Relaxed structures: LaYAl2O6

In LaYAl2O6, every La atom was replaced by Sc or Lu. Each began in the structure of LaYAl2O6, and the atoms and the lattice relaxed within its symmetry.

LuYAl2O6 (I-42m), held on the lattice of LaYAl2O6, relaxed in PBEsol:
{"group": "I-42m", "cell": {"a": 5.258, "c": 7.538}, "sites": [["Al", "4d", 0, 0.5, 0.25], ["Lu", "2b", 0, 0, 0.5], ["O", "4c", 0, 0.5, 0], ["O", "8i", 0.1852, 0.1852, 0.7458], ["Y", "2a", 0, 0, 0]]}
